Relaxed structures: CrBO4

Films of CrBO4 with (100) faces were cut to different thicknesses. Each has the bulk's composition, and bare surfaces. Indices refer to the conventional cell of the ordered crystal (I-4). The in-plane lattice was held at the bulk's, and all atoms relaxed.

CrBO4 (I-4), spin-polarized, relaxed in HSE06 (VASP):
{"group": "I-4", "cell": {"a": 4.565, "c": 7.26}, "sites": [["B", "2d", 0, 0.5, 0.75], ["Cr", "2a", 0, 0, 0], ["O", "8g", 0.1296, 0.269, 0.8636]]}

CrBO4 (I-4), spin-polarized, relaxed in MS1 (VASP):
{"group": "I-4", "cell": {"a": 4.574, "c": 7.326}, "sites": [["B", "2d", 0, 0.5, 0.75], ["Cr", "2a", 0, 0, 0], ["O", "8g", 0.1344, 0.2716, 0.8628]]}

CrBO4 (I-4), spin-polarized, relaxed in PBEsol+U (SIESTA):
{"group": "I-4", "cell": {"a": 4.44, "c": 7.327}, "sites": [["B", "2d", 0, 0.5, 0.75], ["Cr", "2a", 0, 0, 0], ["O", "8g", 0.1532, 0.2708, 0.8624]]}

The (100) surface of CrBO4 (I-4), 4.6 Å film, spin-polarized, relaxed in HSE06 (VASP):
12
Lattice="7.2609 0 0 0 4.5649 0 0 0 17.3893" pbc="T T F"
O 6.557 0.225 7.568
O 4.187 0.596 7.66
O 1.681 1.739 7.785
O 5.205 3.019 8.339
B 5.3 4.435 8.27
Cr 0.668 0.537 8.459
Cr 4.298 1.745 8.93
B 1.67 2.412 9.12
O 1.575 3.829 9.051
O 5.311 0.543 9.605
O 0.557 1.687 9.729
O 2.927 2.058 9.822

The (100) surface of CrBO4 (I-4), 4.6 Å film, spin-polarized, relaxed in PBEsol (Quantum ESPRESSO):
12
Lattice="7.277 0 0 0 4.5734 0 0 0 17.3893" pbc="T T F"
O 6.593 0.18 7.546
O 4.199 0.543 7.6
O 1.693 1.769 7.822
B 5.322 4.41 8.224
O 5.199 2.99 8.298
Cr 0.644 0.584 8.505
Cr 4.283 1.703 8.884
O 1.561 3.871 9.092
B 1.684 2.45 9.166
O 5.332 0.517 9.568
O 0.56 1.743 9.789
O 2.954 2.107 9.843

The (100) surface of CrBO4 (I-4), 4.6 Å film, spin-polarized, relaxed in r2SCAN (VASP):
12
Lattice="7.2964 0 0 0 4.5069 0 0 0 17.3893" pbc="T T F"
O 6.593 0.191 7.532
O 4.185 0.475 7.612
O 1.693 1.799 7.819
B 5.337 4.301 8.214
O 5.271 2.881 8.265
Cr 0.634 0.599 8.496
Cr 4.283 1.654 8.894
O 1.623 3.879 9.124
B 1.689 2.46 9.176
O 5.341 0.454 9.571
O 0.536 1.779 9.777
O 2.945 2.062 9.857

The (100) surface of CrBO4 (I-4), 4.6 Å film, spin-polarized, relaxed in MS1 (VASP):
12
Lattice="7.3258 0 0 0 4.5739 0 0 0 17.3893" pbc="T T F"
O 6.614 0.212 7.544
O 4.222 0.548 7.62
O 1.7 1.777 7.804
B 5.351 4.418 8.237
O 5.266 2.995 8.297
Cr 0.656 0.56 8.483
Cr 4.319 1.727 8.906
O 1.603 3.866 9.092
B 1.688 2.443 9.152
O 5.363 0.51 9.585
O 0.559 1.739 9.77
O 2.951 2.075 9.845

The (100) surface of CrBO4 (I-4), 4.6 Å film, spin-polarized, relaxed in PBEsol+U (SIESTA):
12
Lattice="7.3267 0 0 0 4.4408 0 0 0 17.3893" pbc="T T F"
O 6.61 0.217 7.517
O 4.186 0.46 7.628
O 1.692 1.776 7.804
B 5.362 4.235 8.222
O 5.334 2.806 8.255
Cr 0.627 0.583 8.483
Cr 4.29 1.637 8.907
O 1.671 3.855 9.134
B 1.699 2.427 9.167
O 5.355 0.444 9.585
O 0.523 1.76 9.762
O 2.946 2.003 9.872
